Monoclinic Sr2Pt6Sn from first principles

This crystal was modelled from Sr2Pd6Sn (C2/m) by replacing Pd by Ni, then replacing Ni by Pt.

We optimised the atoms and lattice with plane-wave r2SCAN, keeping the symmetry. For comparison we relaxed it with the hybrid HSE06, PBEsol and the machine-learned potential PET-OMat-S.

Computing times, on virtual CPUs of a shared AMD EPYC server
Method | k-points | One run
r2SCAN | 7×7×5 | 2.2 min on 1 CPU
PBEsol | 7×7×5 | 72 s on 1 CPU
r2SCAN (second run) | 7×7×5 | 2.9 min on 2 CPUs
HSE06 | 7×7×5 | 2.9 min on 8 CPUs
PET-OMat-S | n/a | under 1 s on 1 CPU
One run is the wall time to compute the 9-atom cell from scratch, at fixed geometry with those k-points, plus any analysis of its bands, orbitals and charges, which differs between methods.

HSE06 tends to make a metal's bands too wide and its moments too large, so a GGA is often nearer to measurement. The density of states is a broadened average over interpolated bands, and can be 20% or more from the value at the Fermi level itself.

data_Sr2Pt6Sn
_symmetry_space_group_name_H-M 'C2/m'
_symmetry_Int_Tables_number 12
_cell_length_a 9.908
_cell_length_b 5.746
_cell_length_c 6.496
_cell_angle_alpha 90
_cell_angle_beta 103.61
_cell_angle_gamma 90
loop_
_atom_site_label
_atom_site_fract_x
_atom_site_fract_y
_atom_site_fract_z
Sr1 0.3578 0 0.1516
Pt1 0.1148 0 0.6714
Pt2 0.1406 0.262 0.3222
Sn1 0 0 0

Property | Method and value
Formation energy (eV/atom) | r2SCAN gives −0.712, HSE06 gives −0.738, PBEsol gives −0.615, PET-OMat-S gives −0.639
Volume per atom (Å³) | r2SCAN gives 19.97, HSE06 gives 19.92, PBEsol gives 19.52, PET-OMat-S gives 20.46
Bulk modulus (GPa) | PET-OMat-S gives 118
Density of states at E_F (states/eV per atom) | r2SCAN gives 0.36, HSE06 gives 0.28, PBEsol gives 0.40
Highest phonon at Γ (cm⁻¹) | PBEsol gives 230, PET-OMat-S gives 215

It has no band gap in r2SCAN, and the states at the Fermi level are mainly Pt d. It has none in HSE06 either.

At 0 K, PBEsol finds no imaginary vibration at the zone centre.